Relaxed structures: TaWS4

Biaxial strain was applied to TaWS4 in the (0001) plane. Positive strain is tensile. The atoms and the rest of the lattice relaxed, so that the only stress is the imposed one.

TaWS4 (P-6m2), -1.5% biaxial strain in the (0001) plane, relaxed in PBE+D3(BJ) (VASP):
{"group": "P-6m2", "cell": {"a": 3.179, "c": 12.072}, "sites": [["S", "2g", 0, 0, 0.1295], ["S", "2i", "2/3", "1/3", 0.3668], ["Ta", "1b", 0, 0, 0.5], ["W", "1e", "2/3", "1/3", 0]]}

TaWS4 (P-6m2), +1.5% biaxial strain in the (0001) plane, relaxed in PBE+D3(BJ) (VASP):
{"group": "P-6m2", "cell": {"a": 3.276, "c": 11.99}, "sites": [["S", "2g", 0, 0, 0.1276], ["S", "2i", "2/3", "1/3", 0.3687], ["Ta", "1b", 0, 0, 0.5], ["W", "1e", "2/3", "1/3", 0]]}

TaWS4 (P-6m2), +3% biaxial strain in the (0001) plane, relaxed in PBE+D3(BJ) (VASP):
{"group": "P-6m2", "cell": {"a": 3.325, "c": 11.953}, "sites": [["S", "2g", 0, 0, 0.1268], ["S", "2i", "2/3", "1/3", 0.3696], ["Ta", "1b", 0, 0, 0.5], ["W", "1e", "2/3", "1/3", 0]]}

TaWS4 (P-6m2), +3% biaxial strain in the (0001) plane, other dimensions held, relaxed in PBE+D3(BJ) (VASP):
{"group": "P-6m2", "cell": {"a": 3.325, "c": 12.028}, "sites": [["S", "2g", 0, 0, 0.126], ["S", "2i", "2/3", "1/3", 0.3704], ["Ta", "1b", 0, 0, 0.5], ["W", "1e", "2/3", "1/3", 0]]}
